In2Al5Sb4As3 (R3m)

In2Al5Sb4As3 was derived from In2Al5P4As3 (R3m; itself made from AlP by substitution) by replacing P by Sb.

The geometry is from r2SCAN (our DFT code, 500 eV cutoff) under symmetry constraints. Values from the hybrid HSE06 (our DFT code), PBEsol (our DFT code) and r2SCAN+SOC (our DFT code) follow a separate relaxation.

Computing times, on virtual CPUs of a shared AMD EPYC server
Method | k-points | One run
r2SCAN (our DFT code) | 6×6×6 | 3.2 min on 1 CPU
r2SCAN (VASP) | 6×6×6 | not given
PBEsol (our DFT code) | 6×6×6 | 2.2 min on 1 CPU
r2SCAN+SOC (our DFT code) | 6×6×6 | 2.1 min on 4 CPUs
DD-PBE0 (our DFT code) | 4×4×4 | 66 s on 4 CPUs
HSE06 (our DFT code) | 6×6×6 | 80 s on 16 CPUs
One run is the wall time to compute the 14-atom cell from scratch, at fixed geometry with those k-points, plus any analysis of its bands, orbitals and charges, which differs between methods. One run of DD-PBE0 (our DFT code) leaves out the run for its permittivity.

The crystal is trigonal (R3m). Its primitive cell in fractional coordinates:
a, b, c = 4.307, 4.307, 24.667 Å; α, β, γ = 95.01°, 95.01°, 60°
Al 0.9998 0.9998 0.9994
Al 0.5702 0.5702 0.7106
Al 0.8604 0.8604 0.5813
Al 0.1449 0.1449 0.4347
Al 0.7152 0.7152 0.1457
Sb 0.3207 0.3207 0.9622
Sb 0.1812 0.1812 0.5435
Sb 0.4658 0.4658 0.3975
Sb 0.0361 0.0361 0.1082
As 0.6035 0.6035 0.8104
As 0.894 0.894 0.6819
As 0.7485 0.7485 0.2456
In 0.2823 0.2823 0.847
In 0.4274 0.4274 0.2823

In has 3 As at 2.64 and 1 Sb at 2.83 Å.

Property | r2SCAN | HSE06 | PBEsol | r2SCAN+SOC
Band gap (eV) | 0.73 | 1.02 | 0.29 | 0.54
Formation energy (eV/atom) | −0.352 | −0.352 | −0.183 | −0.352
Volume per atom (Å³) | 28.16 | 28.10 | 27.90 | 28.15
Harmonic-mean electron mass (m_e) | 0.080 | 0.088 | n/a | n/a
Harmonic-mean hole mass (m_e) | 0.18 | 0.19 | n/a | n/a

In r2SCAN the gap is direct; the valence edge is mainly Sb p. GAM in the program VASP disagrees on the formation energy, giving 0.213 eV/atom.

At 0 K, the machine-learned potential MACE-MPA-0 finds no imaginary vibration in a supercell of 56 atoms.